Relaxed structures: Li7Pb2

A uniaxial stress strained Li7Pb2 along [100]. Positive strain is tensile. The atoms and the rest of the lattice relaxed, so that the only stress is the imposed one.

Li7Pb2 (Cmmm), -0.75% uniaxial strain along [100], relaxed in r2SCAN:
{"group": "Cmmm", "cell": {"a": 9.961, "b": 13.979, "c": 4.768}, "sites": [["Li", "2a", 0, 0, 0], ["Li", "2c", 0, 0.5, 0.5], ["Li", "4g", 0.1539, 0.5, 0], ["Li", "4j", 0, 0.1699, 0.5], ["Li", "8p", 0.1859, 0.1572, 0], ["Li", "8q", 0.1566, 0.3379, 0.5], ["Pb", "4h", 0.1694, 0, 0.5], ["Pb", "4i", 0, 0.3169, 0]]}

Li7Pb2 (Cmmm), -0.75% uniaxial strain along [100], relaxed in PBE:
{"group": "Cmmm", "cell": {"a": 10.04, "b": 14.017, "c": 4.772}, "sites": [["Li", "2a", 0, 0, 0], ["Li", "2c", 0, 0.5, 0.5], ["Li", "4g", 0.1527, 0.5, 0], ["Li", "4j", 0, 0.1692, 0.5], ["Li", "8p", 0.1848, 0.157, 0], ["Li", "8q", 0.1581, 0.3367, 0.5], ["Pb", "4h", 0.1718, 0, 0.5], ["Pb", "4i", 0, 0.3171, 0]]}

Li7Pb2 (Cmmm), +0.75% uniaxial strain along [100], relaxed in r2SCAN:
{"group": "Cmmm", "cell": {"a": 10.111, "b": 13.905, "c": 4.749}, "sites": [["Li", "2a", 0, 0, 0], ["Li", "2c", 0, 0.5, 0.5], ["Li", "4g", 0.1529, 0.5, 0], ["Li", "4j", 0, 0.1692, 0.5], ["Li", "8p", 0.1851, 0.1564, 0], ["Li", "8q", 0.156, 0.3378, 0.5], ["Pb", "4h", 0.1703, 0, 0.5], ["Pb", "4i", 0, 0.3168, 0]]}

Li7Pb2 (Cmmm), +0.75% uniaxial strain along [100], relaxed in PBE:
{"group": "Cmmm", "cell": {"a": 10.192, "b": 13.935, "c": 4.756}, "sites": [["Li", "2a", 0, 0, 0], ["Li", "2c", 0, 0.5, 0.5], ["Li", "4g", 0.1516, 0.5, 0], ["Li", "4j", 0, 0.1685, 0.5], ["Li", "8p", 0.1843, 0.1562, 0], ["Li", "8q", 0.1572, 0.3365, 0.5], ["Pb", "4h", 0.1727, 0, 0.5], ["Pb", "4i", 0, 0.3168, 0]]}

Li7Pb2 (Cmmm), +1.5% uniaxial strain along [100], relaxed in r2SCAN:
{"group": "Cmmm", "cell": {"a": 10.187, "b": 13.864, "c": 4.74}, "sites": [["Li", "2a", 0, 0, 0], ["Li", "2c", 0, 0.5, 0.5], ["Li", "4g", 0.1522, 0.5, 0], ["Li", "4j", 0, 0.1687, 0.5], ["Li", "8p", 0.1847, 0.1559, 0], ["Li", "8q", 0.1556, 0.3377, 0.5], ["Pb", "4h", 0.1711, 0, 0.5], ["Pb", "4i", 0, 0.3166, 0]]}

Li7Pb2 (Cmmm), +1.5% uniaxial strain along [100], relaxed in PBE:
{"group": "Cmmm", "cell": {"a": 10.268, "b": 13.888, "c": 4.748}, "sites": [["Li", "2a", 0, 0, 0], ["Li", "2c", 0, 0.5, 0.5], ["Li", "4g", 0.151, 0.5, 0], ["Li", "4j", 0, 0.1679, 0.5], ["Li", "8p", 0.1841, 0.1557, 0], ["Li", "8q", 0.1567, 0.3364, 0.5], ["Pb", "4h", 0.1735, 0, 0.5], ["Pb", "4i", 0, 0.3165, 0]]}

Li7Pb2 (Cmmm), +1.5% uniaxial strain along [100], other dimensions held, relaxed in r2SCAN:
{"group": "Cmmm", "cell": {"a": 10.187, "b": 13.938, "c": 4.758}, "sites": [["Li", "2a", 0, 0, 0], ["Li", "2c", 0, 0.5, 0.5], ["Li", "4g", 0.1526, 0.5, 0], ["Li", "4j", 0, 0.1687, 0.5], ["Li", "8p", 0.1847, 0.1562, 0], ["Li", "8q", 0.1556, 0.3379, 0.5], ["Pb", "4h", 0.1707, 0, 0.5], ["Pb", "4i", 0, 0.3167, 0]]}

Li7Pb2 (Cmmm), +1.5% uniaxial strain along [100], other dimensions held, relaxed in PBE:
{"group": "Cmmm", "cell": {"a": 10.268, "b": 13.977, "c": 4.766}, "sites": [["Li", "2a", 0, 0, 0], ["Li", "2c", 0, 0.5, 0.5], ["Li", "4g", 0.1515, 0.5, 0], ["Li", "4j", 0, 0.1681, 0.5], ["Li", "8p", 0.1841, 0.156, 0], ["Li", "8q", 0.1567, 0.3367, 0.5], ["Pb", "4h", 0.173, 0, 0.5], ["Pb", "4i", 0, 0.3167, 0]]}
